Relaxed structures: NaSnP

Films of NaSnP with (11-20) faces were cut to different thicknesses. Each has the bulk's composition, and bare surfaces. Indices refer to the conventional cell of the ordered crystal (P63mc). The in-plane lattice was held at the bulk's, and all atoms relaxed.

The (11-20) surface of NaSnP (P63mc), 3.9 Å film, relaxed in r2SCAN:
12
Lattice="11.6253 0 0 0 6.762 0 0 0 14.967" pbc="T T F"
Na 3.169 1.15 6.54
P 7.259 1.072 6.517
Na 8.981 5.612 6.54
P 1.447 5.69 6.517
Sn 5.74 2.937 7.222
Sn 11.553 3.825 7.222
Sn 11.553 0.444 7.745
Sn 5.74 6.318 7.745
Na 8.981 2.231 8.427
Na 3.169 4.531 8.427
P 1.447 2.309 8.45
P 7.259 4.453 8.45

The (11-20) surface of NaSnP (P63mc), 3.9 Å film, relaxed in PBE:
12
Lattice="11.7473 0 0 0 6.8075 0 0 0 14.967" pbc="T T F"
P 7.339 1.063 6.492
P 1.465 5.745 6.492
Na 3.197 1.161 6.579
Na 9.07 5.646 6.579
Sn 5.802 2.922 7.252
Sn 11.676 3.886 7.252
Sn 11.676 0.482 7.715
Sn 5.802 6.325 7.715
Na 9.07 2.242 8.388
Na 3.197 4.565 8.388
P 1.465 2.341 8.475
P 7.339 4.466 8.475

The (11-20) surface of NaSnP (P63mc), 5.9 Å film, relaxed in r2SCAN:
18
Lattice="11.6253 0 0 0 6.762 0 0 0 16.9341" pbc="T T F"
Na 3.773 0.539 6.285
P 6.296 2.226 6.324
P 0.484 4.537 6.324
Na 9.585 6.223 6.285
Sn 11.501 2.144 6.918
Sn 5.688 4.618 6.918
Sn 6.379 1.06 8.467
P 1.83 1.162 8.467
Na 8.782 3.075 8.467
Na 2.97 3.687 8.467
P 7.643 5.6 8.467
Sn 0.566 5.702 8.467
Sn 11.501 2.144 10.016
Sn 5.688 4.618 10.016
Na 3.773 0.539 10.649
P 6.296 2.226 10.61
P 0.484 4.537 10.61
Na 9.585 6.223 10.649

The (11-20) surface of NaSnP (P63mc), 5.9 Å film, relaxed in PBE:
18
Lattice="11.7473 0 0 0 6.8075 0 0 0 16.9341" pbc="T T F"
Na 3.818 0.575 6.313
P 6.355 2.218 6.3
P 0.482 4.59 6.3
Na 9.692 6.233 6.313
Sn 11.635 2.176 6.894
Sn 5.761 4.631 6.894
Sn 6.42 1.031 8.467
P 1.861 1.203 8.467
Na 8.863 3.046 8.467
Na 2.99 3.761 8.467
P 7.735 5.604 8.467
Sn 0.547 5.776 8.467
Sn 11.635 2.176 10.04
Sn 5.761 4.631 10.04
Na 3.818 0.575 10.621
P 6.355 2.218 10.634
P 0.482 4.59 10.634
Na 9.692 6.233 10.621

The (11-20) surface of NaSnP (P63mc), 7.9 Å film, relaxed in r2SCAN:
24
Lattice="11.6253 0 0 0 6.762 0 0 0 18.9011" pbc="T T F"
Na 3.497 0.77 6.338
Na 9.31 5.992 6.338
P 6.43 1.145 6.566
P 0.618 5.617 6.566
Sn 11.407 3.294 7.23
Sn 5.594 3.468 7.23
Na 8.759 2.062 8.126
Na 2.946 4.7 8.126
P 1.871 2.106 8.31
P 7.684 4.656 8.31
Sn 0.373 0.057 8.766
Sn 6.185 6.705 8.766
Sn 6.185 3.324 10.135
Sn 0.373 3.438 10.135
P 7.684 1.275 10.591
P 1.871 5.487 10.591
Na 2.946 1.319 10.776
Na 8.759 5.443 10.776
Sn 5.594 0.087 11.672
Sn 11.407 6.675 11.672
P 0.618 2.236 12.335
P 6.43 4.526 12.335
Na 9.31 2.611 12.564
Na 3.497 4.151 12.564

The (11-20) surface of NaSnP (P63mc), 7.9 Å film, relaxed in PBE:
24
Lattice="11.7473 0 0 0 6.8075 0 0 0 18.9011" pbc="T T F"
Na 3.561 0.801 6.338
Na 9.435 6.006 6.338
P 6.48 1.166 6.533
P 0.606 5.641 6.533
Sn 11.531 3.291 7.21
Sn 5.657 3.517 7.21
Na 8.831 2.07 8.099
Na 2.957 4.738 8.099
P 1.903 2.114 8.298
P 7.777 4.694 8.298
Sn 0.371 0.057 8.756
Sn 6.244 6.75 8.756
Sn 6.244 3.346 10.145
Sn 0.371 3.461 10.145
P 7.777 1.29 10.603
P 1.903 5.518 10.603
Na 2.957 1.334 10.802
Na 8.831 5.474 10.802
Sn 5.657 0.113 11.691
Sn 11.531 6.695 11.691
P 0.606 2.238 12.368
P 6.48 4.57 12.368
Na 9.435 2.602 12.564
Na 3.561 4.205 12.564

The (11-20) surface of NaSnP (P63mc), 9.8 Å film, relaxed in r2SCAN:
30
Lattice="11.6253 0 0 0 6.762 0 0 0 20.8682" pbc="T T F"
P 7.006 1.06 6.431
P 1.193 5.702 6.431
Na 3.342 0.808 6.478
Na 9.155 5.954 6.478
Sn 5.721 3.089 6.988
Sn 11.534 3.673 6.988
P 1.463 2.185 8.436
Na 8.914 2.154 8.381
Na 3.102 4.608 8.381
P 7.276 4.577 8.436
Sn 11.617 0.033 8.465
Sn 5.805 6.729 8.465
Na 3.316 1.063 10.434
P 7.108 1.095 10.434
Sn 0.1 3.353 10.434
Sn 5.913 3.409 10.434
P 1.296 5.667 10.434
Na 9.129 5.699 10.434
Sn 11.617 0.033 12.403
P 1.463 2.185 12.432
P 7.276 4.577 12.432
Sn 5.805 6.729 12.403
Na 8.914 2.154 12.487
Na 3.102 4.608 12.487
Sn 5.721 3.089 13.88
Sn 11.534 3.673 13.88
Na 3.342 0.808 14.39
P 7.006 1.06 14.438
P 1.193 5.702 14.438
Na 9.155 5.954 14.39

The (11-20) surface of NaSnP (P63mc), 9.8 Å film, relaxed in PBE:
30
Lattice="11.7473 0 0 0 6.8075 0 0 0 20.8682" pbc="T T F"
P 7.072 1.058 6.386
P 1.199 5.75 6.386
Na 3.369 0.797 6.467
Na 9.243 6.011 6.467
Sn 5.793 3.109 6.979
Sn 11.667 3.698 6.979
Sn 11.739 0.041 8.448
P 1.506 2.189 8.412
Na 8.991 2.159 8.354
Na 3.118 4.649 8.354
P 7.379 4.618 8.412
Sn 5.866 6.767 8.448
Na 3.342 1.058 10.434
P 7.174 1.104 10.434
Sn 0.108 3.358 10.434
Sn 5.981 3.45 10.434
P 1.3 5.703 10.434
Na 9.216 5.75 10.434
Sn 11.739 0.041 12.421
Sn 5.866 6.767 12.421
P 1.506 2.189 12.456
Na 8.991 2.159 12.514
Na 3.118 4.649 12.514
P 7.379 4.618 12.456
Sn 5.793 3.109 13.889
Sn 11.667 3.698 13.889
Na 3.369 0.797 14.401
Na 9.243 6.011 14.401
P 7.072 1.058 14.483
P 1.199 5.75 14.483
